Computed properties of CrMo5P6 (Amm2)

CrMo5P6 was derived from WMo5P6 (Amm2; itself made from MoP by substitution) by replacing W by Cr.

Method
r2SCAN: meta-GGA DFT (VASP), gave the structure
PET-OMat-S: machine-learned potential, relaxed for itself

Computing times, on virtual CPUs of a shared Intel Xeon server
Method | k-points | One run
r2SCAN (VASP) | 9×5×9 | not given
r2SCAN (GPAW) | 9×5×9 | 13 min on 8 CPUs
PET-OMat-S | n/a | under 1 s on 1 CPU
One run is the wall time to compute the 12-atom cell from scratch, at fixed geometry with those k-points, plus any analysis of its bands, orbitals and charges, which differs between methods.

The properties listed below are for a state with no moment on Cr. The formation energy's elemental references include orthorhombic P. The density of states is a broadened average over interpolated bands, and can be 20% or more from the value at the Fermi level itself.

Structure
The crystal is orthorhombic (Amm2). Its primitive cell in extended XYZ format, in Å:
12
Lattice="0 -3.2127 0 6.3009 0 0 0 1.6063 8.3454" pbc="T T T"
P 4.755 0 1.809
P 1.546 0 1.809
P 4.706 -1.606 4.639
P 1.595 -1.606 4.639
P 4.8 0 7.462
P 1.501 0 7.462
Mo 3.15 -1.606 8.332
Mo 0 -1.606 2.787
Mo 3.15 -1.606 2.746
Mo 0 0 5.556
Mo 3.15 0 5.611
Cr 0 0 0.003

Properties
Method | Formation energy (eV/atom) | Volume per atom (Å³) | Bulk modulus (GPa) | Density of states within 0.4 eV of E_F (states/eV per atom)
r2SCAN | −0.632 | 14.08 | n/a | 0.42
PET-OMat-S | −0.635 | 14.14 | 207 | n/a

It has no band gap in r2SCAN, and the states at the Fermi level are mainly Mo d and Cr d.

Stability
At 0 K, PET-OMat-S finds no imaginary vibration in a supercell of 24 atoms.